Relaxed structures: InGaNAs

Films of InGaNAs with (11-20) faces were cut to different thicknesses. Each has the bulk's composition, and bare surfaces. Indices refer to the conventional cell of the ordered crystal (R3m). The in-plane lattice was held at the bulk's, and all atoms relaxed.

The (11-20) surface of InGaNAs (R3m), 3.8 Å film, relaxed in PBE:
8
Lattice="6.6257 -0.0006 0 -2.1907 6.2255 0 0 0 14.905" pbc="T T F"
As 3.387 2.126 6.012
N -0.79 5.411 6.841
In 5.426 3.371 7.088
Ga 0.86 6.211 7.192
Ga 1.956 3.098 7.713
In 6.522 0.259 7.817
N 0.305 2.298 8.064
As 2.292 5.239 8.893

The (11-20) surface of InGaNAs (R3m), 5.7 Å film, relaxed in PBE:
12
Lattice="6.6257 -0.0006 0 -2.1907 6.2255 0 0 0 16.81" pbc="T T F"
As 3.147 2.362 6.095
Ga 2.99 0.016 6.704
N -0.859 5.39 6.653
In -1.082 3.293 6.818
In 0.301 0.069 8.405
N 0.21 2.301 8.405
Ga 2.127 2.862 8.405
As 2.315 5.325 8.405
In -1.082 3.293 9.992
Ga 2.99 0.016 10.106
N -0.859 5.39 10.157
As 3.147 2.362 10.715

The (11-20) surface of InGaNAs (R3m), 7.6 Å film, relaxed in PBE:
16
Lattice="6.6257 -0.0006 0 -2.1907 6.2255 0 0 0 18.715" pbc="T T F"
As 3.155 2.338 5.961
Ga 2.978 0.058 6.807
N -0.858 5.387 6.808
In 5.447 3.284 6.943
Ga 2.058 2.93 8.16
In 0.29 0.101 8.438
N 0.194 2.332 8.372
As 2.259 5.356 8.499
As 3.354 2.243 10.216
In -0.806 3.214 10.277
N -0.901 5.445 10.343
Ga 0.962 6.043 10.555
In 6.542 0.171 11.772
N 0.237 2.274 11.907
Ga 1.882 3.171 11.908
As 2.06 5.451 12.754
